Relaxed structures: Ni

Films of Ni with (001) faces were cut to different thicknesses. Each has the bulk's composition, and bare surfaces. The in-plane lattice was held at the bulk's, and all atoms relaxed.

The (001) surface of Ni (Fm-3m), 5.3 Å film, spin-polarized, relaxed in PBE:
3
Lattice="2.4888 0 0 0 2.4888 0 0 0 16.5192" pbc="T T F"
Ni 1.244 1.244 6.555
Ni 0 0 8.26
Ni 1.244 1.244 9.965

The (001) surface of Ni (Fm-3m), 10.6 Å film, spin-polarized, relaxed in PBE:
6
Lattice="2.4888 0 0 0 2.4888 0 0 0 21.798" pbc="T T F"
Ni 1.244 1.244 6.557
Ni 0 0 8.248
Ni 1.244 1.244 10.018
Ni 0 0 11.78
Ni 1.244 1.244 13.55
Ni 0 0 15.241

The (001) surface of Ni (Fm-3m), 15.8 Å film, spin-polarized, relaxed in PBE:
9
Lattice="2.4888 0 0 0 2.4888 0 0 0 27.0768" pbc="T T F"
Ni 1.244 1.244 6.557
Ni 0 0 8.248
Ni 1.244 1.244 10.021
Ni 0 0 11.781
Ni 1.244 1.244 13.538
Ni 0 0 15.295
Ni 1.244 1.244 17.056
Ni 0 0 18.829
Ni 1.244 1.244 20.52

The (001) surface of Ni (Fm-3m), 21.1 Å film, spin-polarized, relaxed in PBE:
12
Lattice="2.4888 0 0 0 2.4888 0 0 0 32.3557" pbc="T T F"
Ni 1.244 1.244 6.559
Ni 0 0 8.251
Ni 1.244 1.244 10.023
Ni 0 0 11.783
Ni 1.244 1.244 13.541
Ni 0 0 15.298
Ni 1.244 1.244 17.057
Ni 0 0 18.815
Ni 1.244 1.244 20.573
Ni 0 0 22.333
Ni 1.244 1.244 24.105
Ni 0 0 25.796
